SmPr2Ni4Sn4 (Immm)

The starting structure is that of Pr3Ag4Sn4 (Immm), with the Pr on one of its sites replaced by Sm, and Ag replaced by Ni.

VASP relaxed the atoms and the lattice in PBE, with PBE PAW potentials (Ni_pv, Sn_d, Pr_3, Sm_3), a 520 eV cutoff, Gaussian smearing of 0.1 eV and 6×6×6 k-points along the computed cell's own vectors. The spins are collinear and spin–orbit coupling is left out, so no moment has an orbital part. An atom's moment is the part within a sphere round it, so the atoms' moments needn't add up to the cell's.

Computing times, on virtual CPUs of a shared Intel Xeon server
Method | k-points | Work | Runs | Total CPU time
PBE (VASP) | 6×6×6 | 1 cell of 11 atoms, relaxed | 7 | 13 h
A total includes any relaxation, mostly from another method's geometry, and further runs for band edges, spin states, other properties or references, whose cells and meshes can differ.

The 4f electrons of Pr are frozen in the core, as in Pr³⁺, so no computed moment includes theirs. By Hund's rules the free ion has 3.2 μB, from spin and orbit together, and a crystal's field can lower that. The 4f electrons of Sm are frozen in the core, as in Sm³⁺, so no computed moment includes theirs. By Hund's rules the free ion has 0.71 μB, from spin and orbit together, and a crystal's field can lower that. The PBE formation energy is against the pure elements, each relaxed by the same method, and has no fitted corrections. In a test on known compounds, such values lay typically 0.05 eV per atom from measured enthalpies, and over 0.18 in one case of ten. It doesn't show whether the crystal is stable against other compounds.

Property | Method and value
Net spin moment of the 11-atom cell, without the 4f electrons of Pr and Sm | PBE gives 0.00 μB
Formation energy | PBE gives −0.517 eV/atom
Volume | PBE gives 21.11 Å³ per atom

In PBE the state given has no atom with a moment of 0.1 μB or more, and no gap or one of under 0.1 eV. Its spins started with sizes of 1.5 μB on Ni. The crystal was first relaxed from a start with parallel spins, and two other patterns of signs were then tried at that geometry. Both ended with much the same moments as the first. An order that wasn't tried may lie lower. The relaxation kept the symmetry of the atoms and their starting spins. Any distortions of under 0.02 Å were then averaged out.

The crystal is orthorhombic, Immm (No. 71), with a = 4.522 Å, b = 7.008 Å, c = 14.654 Å. These and the sites are of the conventional cell, and the computed one has 11 atoms.

Element | Site | Position | Spin moment in PBE, without the 4f electrons of Pr and Sm (μB)
Ni | 8l | 0, 0.1878, 0.3239 | 0.00
Sn | 4j | 0, 1/2, 0.2150 | 0.00
Sn | 4h | 1/2, 0.2055, 0 | 0.00
Pr | 4i | 0, 0, 0.1330 | 0.00
Sm | 2d | 0, 1/2, 0 | 0.00